Crystal record: VWIr10 (Imm2)

VWIr10 was built from MoIr5 (P-62m) by replacing 50% of the Mo by V in an ordered pattern, then replacing Mo by W.

Structure relaxed by r2SCAN in the program VASP. Relaxed separately: the machine-learned potential PET-OMat-S.

Computing times, on virtual CPUs of a shared Intel Xeon server
Method | k-points | One run
r2SCAN (VASP) | 7×7×7 | 3 min on 8 CPUs
PET-OMat-S | n/a | under 1 s on 1 CPU
One run is the wall time to compute the 12-atom cell from scratch, at fixed geometry with those k-points, plus any analysis of its bands, orbitals and charges, which differs between methods.

The density of states is a broadened average over interpolated bands, and can be 20% or more from the value at the Fermi level itself.

The crystal is orthorhombic (Imm2). Its primitive cell in extended XYZ format, in Å:
12
Lattice="4.7585 0 0 -2.3792 4.1195 4.3683 -2.3792 -4.1195 4.3683" pbc="T T T"
V 0.001 0 0
W 0 0 4.368
Ir -2.377 -1.383 4.368
Ir -0.003 2.755 4.368
Ir -0.003 -2.755 4.368
Ir -2.377 1.383 4.368
Ir 1.596 0 2.172
Ir -3.162 0 6.564
Ir -0.798 -1.383 6.561
Ir -0.798 -1.383 2.175
Ir -0.798 1.383 2.175
Ir -0.798 1.383 6.561

At 0 K, PET-OMat-S finds no imaginary vibration in a supercell of 24 atoms.

Property | r2SCAN | PET-OMat-S
Formation energy (eV/atom) | −0.248 | −0.242
Volume per atom (Å³) | 14.27 | 14.47
Bulk modulus (GPa) | n/a | 339
Density of states within 0.4 eV of E_F (states/eV per atom) | 0.81 | n/a

It has no band gap in r2SCAN, and the states at the Fermi level are mainly Ir d.